Tetragonal Fe3Pd4Pt from first principles

This crystal was derived from Fe3Co4Pt (I4/mmm; itself made from CoFe by substitution) by replacing Co by Pd.

Method
The geometry is from LDA (VASP, 500 eV cutoff) under symmetry constraints. Single-point runs followed with r2SCAN (VASP), RPBE (GPAW) and all-electron PBEsol (FLEUR).

Computing times, on virtual CPUs of a shared server
Method | k-points | One run
LDA (VASP) | 9×9×9 | not given
RPBE (GPAW) | 9×9×9 | 8.7 min on 8 CPUs
PBEsol (FLEUR) | 9×9×9 | not given
r2SCAN (VASP) | 9×9×9 | not given
One run is the wall time to compute the 8-atom cell from scratch, at fixed geometry with those k-points, plus any analysis of its bands, orbitals and charges, which differs between methods.

The cell's proportions changed by 25% as it relaxed. The density of states is a broadened average over interpolated bands, and can be 20% or more from the value at the Fermi level itself. Bulk Fe3Pd4Pt was computed with parallel spins. At its relaxed geometry under LDA, one antiparallel start ends about 35 meV per magnetic atom higher, and no other order was tried.

Structure
data_Fe3Pd4Pt
_symmetry_space_group_name_H-M 'I4/mmm'
_symmetry_Int_Tables_number 139
_cell_length_a 3.756
_cell_length_b 3.756
_cell_length_c 15.059
_cell_angle_alpha 90
_cell_angle_beta 90
_cell_angle_gamma 90
loop_
_atom_site_label
_atom_site_fract_x
_atom_site_fract_y
_atom_site_fract_z
Fe1 0 0 0.2499
Fe2 0 0 0.5
Pd1 0 0.5 0.1304
Pt1 0 0 0

Properties
Formation energy (eV/atom): LDA gives −0.026
Spin moment per atom (μB): LDA gives 1.32, r2SCAN gives 1.41, RPBE gives 1.36, PBEsol gives 1.36
Volume per atom (Å³): LDA gives 13.27
Density of states at E_F (states/eV per atom): LDA gives 0.87, r2SCAN gives 0.49, RPBE gives 0.67, PBEsol gives 0.72

It has no band gap in LDA, and the states at the Fermi level are mainly Fe d and Pd d. The machine-learned potential SevenNet-l3i5 has no result, as it relaxes the parent to another structure.